Relaxed structures: UHg2

Biaxial strain was applied to UHg2 in the (0001) plane. Positive strain is tensile. The atoms and the rest of the lattice relaxed, so that the only stress is the imposed one.

UHg2 (P6/mmm), spin-polarized, relaxed in HSE06 (our DFT code):
{"group": "P6/mmm", "cell": {"a": 5.138, "c": 3.031}, "sites": [["Hg", "2d", "1/3", "2/3", 0.5], ["U", "1a", 0, 0, 0]]}

UHg2 (P6/mmm), +1.2% biaxial strain in the (0001) plane, spin-polarized, relaxed in PBEsol (our DFT code):
{"group": "P6/mmm", "cell": {"a": 5.122, "c": 2.932}, "sites": [["Hg", "2d", "1/3", "2/3", 0.5], ["U", "1a", 0, 0, 0]]}

UHg2 (P6/mmm), +1.2% biaxial strain in the (0001) plane, spin-polarized, relaxed in r2SCAN (VASP):
{"group": "P6/mmm", "cell": {"a": 5.208, "c": 3.007}, "sites": [["Hg", "2d", "1/3", "2/3", 0.5], ["U", "1a", 0, 0, 0]]}

UHg2 (P6/mmm), +2.4% biaxial strain in the (0001) plane, spin-polarized, relaxed in PBEsol (our DFT code):
{"group": "P6/mmm", "cell": {"a": 5.183, "c": 2.909}, "sites": [["Hg", "2d", "1/3", "2/3", 0.5], ["U", "1a", 0, 0, 0]]}

UHg2 (P6/mmm), +2.4% biaxial strain in the (0001) plane, spin-polarized, relaxed in r2SCAN (VASP):
{"group": "P6/mmm", "cell": {"a": 5.27, "c": 2.982}, "sites": [["Hg", "2d", "1/3", "2/3", 0.5], ["U", "1a", 0, 0, 0]]}

UHg2 (P6/mmm), +3.6% biaxial strain in the (0001) plane, spin-polarized, relaxed in PBEsol (our DFT code):
{"group": "P6/mmm", "cell": {"a": 5.243, "c": 2.887}, "sites": [["Hg", "2d", "1/3", "2/3", 0.5], ["U", "1a", 0, 0, 0]]}

UHg2 (P6/mmm), +3.6% biaxial strain in the (0001) plane, spin-polarized, relaxed in r2SCAN (VASP):
{"group": "P6/mmm", "cell": {"a": 5.332, "c": 2.961}, "sites": [["Hg", "2d", "1/3", "2/3", 0.5], ["U", "1a", 0, 0, 0]]}

UHg2 (P6/mmm), +3.6% biaxial strain in the (0001) plane, spin-polarized, relaxed in HSE06 (our DFT code):
{"group": "P6/mmm", "cell": {"a": 5.323, "c": 2.951}, "sites": [["Hg", "2d", "1/3", "2/3", 0.5], ["U", "1a", 0, 0, 0]]}

UHg2 (P6/mmm), +3.6% biaxial strain in the (0001) plane, other dimensions held, spin-polarized, relaxed in PBEsol (our DFT code):
{"group": "P6/mmm", "cell": {"a": 5.243, "c": 2.957}, "sites": [["Hg", "2d", "1/3", "2/3", 0.5], ["U", "1a", 0, 0, 0]]}

UHg2 (P6/mmm), +3.6% biaxial strain in the (0001) plane, other dimensions held, spin-polarized, relaxed in r2SCAN (VASP):
{"group": "P6/mmm", "cell": {"a": 5.332, "c": 3.034}, "sites": [["Hg", "2d", "1/3", "2/3", 0.5], ["U", "1a", 0, 0, 0]]}
